Relaxed structures: Ni3Sn2S2

Hydrostatic pressure was applied to Ni3Sn2S2. The atoms and the lattice relaxed at each pressure.

Ni3Sn2S2 (R-3m), at 2.5 GPa, relaxed in PBEsol (our DFT code):
{"group": "R-3m", "cell": {"a": 5.364, "c": 12.966}, "sites": [["Ni", "9e", 0, 0.5, 0], ["S", "6c", 0, 0, 0.2172], ["Sn", "3a", 0, 0, 0], ["Sn", "3b", 0, 0, 0.5]]}

Ni3Sn2S2 (R-3m), at 2.5 GPa, relaxed in r2SCAN (our DFT code):
{"group": "R-3m", "cell": {"a": 5.438, "c": 12.976}, "sites": [["Ni", "9e", 0, 0.5, 0], ["S", "6c", 0, 0, 0.2187], ["Sn", "3a", 0, 0, 0], ["Sn", "3b", 0, 0, 0.5]]}

Ni3Sn2S2 (R-3m), at 2.5 GPa, relaxed in PBE (SIESTA):
{"group": "R-3m", "cell": {"a": 5.435, "c": 13.267}, "sites": [["Ni", "9e", 0, 0.5, 0], ["S", "6c", 0, 0, 0.2177], ["Sn", "3a", 0, 0, 0], ["Sn", "3b", 0, 0, 0.5]]}

Ni3Sn2S2 (R-3m), at 5 GPa, relaxed in PBEsol (our DFT code):
{"group": "R-3m", "cell": {"a": 5.313, "c": 12.912}, "sites": [["Ni", "9e", 0, 0.5, 0], ["S", "6c", 0, 0, 0.2159], ["Sn", "3a", 0, 0, 0], ["Sn", "3b", 0, 0, 0.5]]}

Ni3Sn2S2 (R-3m), at 5 GPa, relaxed in r2SCAN (our DFT code):
{"group": "R-3m", "cell": {"a": 5.383, "c": 12.92}, "sites": [["Ni", "9e", 0, 0.5, 0], ["S", "6c", 0, 0, 0.2174], ["Sn", "3a", 0, 0, 0], ["Sn", "3b", 0, 0, 0.5]]}

Ni3Sn2S2 (R-3m), at 5 GPa, relaxed in PBE (SIESTA):
{"group": "R-3m", "cell": {"a": 5.372, "c": 13.209}, "sites": [["Ni", "9e", 0, 0.5, 0], ["S", "6c", 0, 0, 0.2161], ["Sn", "3a", 0, 0, 0], ["Sn", "3b", 0, 0, 0.5]]}

Ni3Sn2S2 (R-3m), at 7.5 GPa, relaxed in PBEsol (our DFT code):
{"group": "R-3m", "cell": {"a": 5.268, "c": 12.863}, "sites": [["Ni", "9e", 0, 0.5, 0], ["S", "6c", 0, 0, 0.2147], ["Sn", "3a", 0, 0, 0], ["Sn", "3b", 0, 0, 0.5]]}

Ni3Sn2S2 (R-3m), at 7.5 GPa, relaxed in PBE (VASP):
{"group": "R-3m", "cell": {"a": 5.366, "c": 13.0}, "sites": [["Ni", "9e", 0, 0.5, 0], ["S", "6c", 0, 0, 0.2161], ["Sn", "3a", 0, 0, 0], ["Sn", "3b", 0, 0, 0.5]]}

Ni3Sn2S2 (R-3m), at 7.5 GPa, relaxed in r2SCAN (our DFT code):
{"group": "R-3m", "cell": {"a": 5.334, "c": 12.871}, "sites": [["Ni", "9e", 0, 0.5, 0], ["S", "6c", 0, 0, 0.2162], ["Sn", "3a", 0, 0, 0], ["Sn", "3b", 0, 0, 0.5]]}
